Relaxed structures: Ta2Mo2CN

In Ta2Mo2CN, every Mo atom was replaced by Ti, V or Nb. Each began in the structure of Ta2Mo2CN, and the atoms and the lattice relaxed within its symmetry.

Ta2Mo2CN (Imm2), relaxed in PBEsol:
{"group": "Imm2", "cell": {"a": 4.309, "b": 4.329, "c": 8.075}, "sites": [["C", "2b", 0, 0.5, 0.7467], ["Mo", "2a", 0, 0, 0.2416], ["Mo", "2b", 0, 0.5, 0.4901], ["N", "2a", 0, 0, 0.4995], ["Ta", "2a", 0, 0, 0.762], ["Ta", "2b", 0, 0.5, 0.01]]}

Ta2Mo2CN (Imm2), relaxed in r2SCAN+SOC:
{"group": "Imm2", "cell": {"a": 4.335, "b": 4.359, "c": 8.085}, "sites": [["C", "2b", 0, 0.5, 0.7468], ["Mo", "2a", 0, 0, 0.2397], ["Mo", "2b", 0, 0.5, 0.4881], ["N", "2a", 0, 0, 0.5001], ["Ta", "2a", 0, 0, 0.7638], ["Ta", "2b", 0, 0.5, 0.0115]]}

Ta2Ti2CN (Imm2), relaxed in PBEsol:
{"group": "Imm2", "cell": {"a": 4.235, "b": 4.263, "c": 8.746}, "sites": [["C", "2b", 0, 0.5, 0.7478], ["N", "2a", 0, 0, 0.4979], ["Ta", "2a", 0, 0, 0.7375], ["Ta", "2b", 0, 0.5, 0.9885], ["Ti", "2a", 0, 0, 0.2655], ["Ti", "2b", 0, 0.5, 0.5128]]}

Ta2Ti2CN (Imm2), relaxed in r2SCAN+SOC:
{"group": "Imm2", "cell": {"a": 4.253, "b": 4.289, "c": 8.799}, "sites": [["C", "2b", 0, 0.5, 0.7477], ["N", "2a", 0, 0, 0.498], ["Ta", "2a", 0, 0, 0.7377], ["Ta", "2b", 0, 0.5, 0.988], ["Ti", "2a", 0, 0, 0.2656], ["Ti", "2b", 0, 0.5, 0.513]]}

Ta2V2CN (Imm2), relaxed in PBEsol:
{"group": "Imm2", "cell": {"a": 4.158, "b": 4.231, "c": 8.371}, "sites": [["C", "2b", 0, 0.5, 0.7427], ["N", "2a", 0, 0, 0.4958], ["Ta", "2a", 0, 0, 0.7448], ["Ta", "2b", 0, 0.5, 0.9932], ["V", "2a", 0, 0, 0.2648], ["V", "2b", 0, 0.5, 0.5088]]}

Ta2V2CN (Imm2), relaxed in r2SCAN+SOC:
{"group": "Imm2", "cell": {"a": 4.165, "b": 4.265, "c": 8.425}, "sites": [["C", "2b", 0, 0.5, 0.7417], ["N", "2a", 0, 0, 0.4967], ["Ta", "2a", 0, 0, 0.7451], ["Ta", "2b", 0, 0.5, 0.9919], ["V", "2a", 0, 0, 0.2661], ["V", "2b", 0, 0.5, 0.5086]]}

Ta2Nb2CN (Imm2), relaxed in PBEsol:
{"group": "Imm2", "cell": {"a": 4.365, "b": 4.366, "c": 8.551}, "sites": [["C", "2b", 0, 0.5, 0.7497], ["N", "2a", 0, 0, 0.4991], ["Nb", "2a", 0, 0, 0.7451], ["Nb", "2b", 0, 0.5, 0.9966], ["Ta", "2a", 0, 0, 0.2555], ["Ta", "2b", 0, 0.5, 0.504]]}

Ta2Nb2CN (Imm2), relaxed in r2SCAN+SOC:
{"group": "Imm2", "cell": {"a": 4.396, "b": 4.406, "c": 8.55}, "sites": [["C", "2b", 0, 0.5, 0.7493], ["N", "2a", 0, 0, 0.4988], ["Nb", "2a", 0, 0, 0.7467], ["Nb", "2b", 0, 0.5, 0.9975], ["Ta", "2a", 0, 0, 0.2548], ["Ta", "2b", 0, 0.5, 0.503]]}

Ta2Nb2CN (Imm2), held on the lattice of Ta2Mo2CN, relaxed in r2SCAN:
{"group": "Imm2", "cell": {"a": 4.337, "b": 4.362, "c": 8.079}, "sites": [["C", "2b", 0, 0.5, 0.7501], ["N", "2a", 0, 0, 0.5015], ["Nb", "2a", 0, 0, 0.2413], ["Nb", "2b", 0, 0.5, 0.4895], ["Ta", "2a", 0, 0, 0.7586], ["Ta", "2b", 0, 0.5, 0.0089]]}

Ta2Nb2CN (Imm2), held on the lattice of Ta2Mo2CN, relaxed in PBEsol:
{"group": "Imm2", "cell": {"a": 4.308, "b": 4.329, "c": 8.076}, "sites": [["C", "2b", 0, 0.5, 0.7499], ["N", "2a", 0, 0, 0.501], ["Nb", "2a", 0, 0, 0.2428], ["Nb", "2b", 0, 0.5, 0.4912], ["Ta", "2a", 0, 0, 0.7573], ["Ta", "2b", 0, 0.5, 0.0078]]}

Ta2Nb2CN (Imm2), held on the lattice of Ta2Mo2CN, relaxed in r2SCAN+SOC:
{"group": "Imm2", "cell": {"a": 4.335, "b": 4.359, "c": 8.085}, "sites": [["C", "2b", 0, 0.5, 0.7502], ["N", "2a", 0, 0, 0.5015], ["Nb", "2a", 0, 0, 0.2417], ["Nb", "2b", 0, 0.5, 0.4899], ["Ta", "2a", 0, 0, 0.7582], ["Ta", "2b", 0, 0.5, 0.0086]]}
